Trigonal Li4TaIr3O8 from first principles

Li4TaIr3O8 was modelled from Li4NbCo3O8 (R-3m) by replacing Nb by Ta, then replacing Co by Ir.

VASP relaxed the cell in PBEsol, with PBE PAW potentials (Li_sv, O, Ta_pv, Ir), a 520 eV cutoff, Gaussian smearing of 0.1 eV. A copy was also relaxed with the machine-learned potential PET-OMat-S.

Computing times, on virtual CPUs of a shared server
Method | k-points | One run
PBEsol (VASP) | 7×7×7 | 3.5 min on 4 CPUs
LAK (VASP) | 7×7×7 | 7.7 min on 12 CPUs
PET-OMat-S | n/a | under 1 s on 1 CPU
One run is the wall time to compute the 16-atom cell from scratch, at fixed geometry with those k-points, plus any analysis of its bands, orbitals and charges, which differs between methods.

A machine-learned potential finds that this structure, once disturbed, distorts and gains at least 143 meV per atom. The density of states is a broadened average over interpolated bands, and can be 20% or more from the value at the Fermi level itself. PBEsol often misses the gap of magnetic compounds like this one. The spins were started parallel, and another order may lie lower.

The crystal is trigonal (R-3m). Its primitive cell in POSCAR format:
Li4TaIr3O8
1.0
5.0173 3.0075 -1.7364
5.0173 0 3.4728
5.0173 -3.0075 -1.7364
Li O Ir Ta
4 8 3 1
Direct
0.5 0.5 0.5
0.5 0 0
0 0 0.5
0 0.5 0
0.7393 0.7393 0.7393
0.7793 0.2395 0.2395
0.2395 0.2395 0.7793
0.2607 0.2607 0.2607
0.2395 0.7793 0.2395
0.2207 0.7605 0.7605
0.7605 0.7605 0.2207
0.7605 0.2207 0.7605
0 0.5 0.5
0.5 0.5 0
0.5 0 0.5
0 0 0

At 0 K, PET-OMat-S finds it unstable, with imaginary vibration at the zone centre (down to 222i cm⁻¹).

Property | PBEsol | PET-OMat-S
Formation energy (eV/atom) | −1.280 | n/a
Spin moment per atom (μB) | 0.12 | n/a
Volume per atom (Å³) | 9.83 | 10.05
Density of states within 0.4 eV of E_F (states/eV per atom) | 0.36 | n/a

It has no band gap in PBEsol, and the states at the Fermi level are mainly Ir d and O p. In Quantum ESPRESSO, PBEsol converged to another spin state. Local-orbital vdW-DF2 in the program SIESTA disagrees on the volume per atom, giving 11.10 Å³. LAK in the program VASP disagrees on the density of states within 0.4 eV of E_F, giving 0.22 states/eV per atom.